TiTa4NbC6 (P3m1)

The starting structure is that of TaC (Fm-3m), with 1/6 of the Ta replaced by Nb and 1/6 of the Ta replaced by Ti in one ordered arrangement.

How was it computed?
We optimised the atoms and lattice with plane-wave PBEsol in VASP, keeping the symmetry. For comparison we relaxed it with the machine-learned potential PET-OMat-S.

Computing times, on virtual CPUs of a shared server
Method | k-points | One run
PBEsol (VASP) | 11×11×2 | 4.5 min on 1 CPU
PET-OMat-S | n/a | under 1 s on 1 CPU
One run is the wall time to compute the 12-atom cell from scratch, at fixed geometry with those k-points, plus any analysis of its bands, orbitals and charges, which differs between methods.

The density of states is a broadened average over interpolated bands, and can be 20% or more from the value at the Fermi level itself. The formation energy's elemental references include diamond-cubic C.

Where are the atoms?
The crystal is trigonal (P3m1). Its primitive cell in extended XYZ format, in Å:
12
Lattice="0 1.5647 -2.7101 0 1.5647 2.7101 15.2981 0 0" pbc="T T T"
C 1.316 1.565 -0.903
C 3.77 0 0
C 6.351 1.565 0.903
C 8.912 1.565 -0.903
C 11.486 0 0
C 14.058 1.565 0.903
Ti 2.555 1.565 0.903
Nb 5.045 1.565 -0.903
Ta 0.054 0 0
Ta 7.623 0 0
Ta 10.2 1.565 0.903
Ta 12.772 1.565 -0.903

What does the calculation predict?
Property | PBEsol | PET-OMat-S
Formation energy (eV/atom) | −0.721 | −0.676
Volume per atom (Å³) | 10.81 | 11.10
Bulk modulus (GPa) | n/a | 298
Density of states within 0.4 eV of E_F (states/eV per atom) | 0.32 | n/a

It has no band gap in PBEsol, and the states at the Fermi level are mainly Ta d and C p.

What is known of its stability?
At 0 K, PET-OMat-S finds no imaginary vibration in a supercell of 48 atoms.